Relaxed structures: HfTi3Se8

In HfTi3Se8 at 1 GPa, every Hf atom was replaced by Si, Ge or Nb. Each began in the structure of HfTi3Se8, and the atoms and the lattice relaxed at 1 GPa within its symmetry.

SiTi3Se8 (P-4m2), at 1 GPa, relaxed in LDA:
{"group": "P-4m2", "cell": {"a": 4.314, "c": 12.821}, "sites": [["Se", "2g", 0, 0.5, 0.1501], ["Se", "2g", 0, 0.5, 0.4052], ["Se", "2g", 0, 0.5, 0.6611], ["Se", "2g", 0, 0.5, 0.9029], ["Si", "1d", 0, 0, 0.5], ["Ti", "1a", 0, 0, 0], ["Ti", "2f", 0.5, 0.5, 0.2492]]}

GeTi3Se8 (P-4m2), at 1 GPa, relaxed in LDA:
{"group": "P-4m2", "cell": {"a": 4.337, "c": 12.914}, "sites": [["Ge", "1d", 0, 0, 0.5], ["Se", "2g", 0, 0.5, 0.1479], ["Se", "2g", 0, 0.5, 0.3952], ["Se", "2g", 0, 0.5, 0.6643], ["Se", "2g", 0, 0.5, 0.9042], ["Ti", "1a", 0, 0, 0], ["Ti", "2f", 0.5, 0.5, 0.247]]}

NbTi3Se8 (P-4m2), at 1 GPa, spin-polarized, relaxed in LDA:
{"group": "P-4m2", "cell": {"a": 4.366, "c": 12.595}, "sites": [["Nb", "1d", 0, 0, 0.5], ["Se", "2g", 0, 0.5, 0.148], ["Se", "2g", 0, 0.5, 0.396], ["Se", "2g", 0, 0.5, 0.6484], ["Se", "2g", 0, 0.5, 0.8992], ["Ti", "1a", 0, 0, 0], ["Ti", "2f", 0.5, 0.5, 0.2466]]}
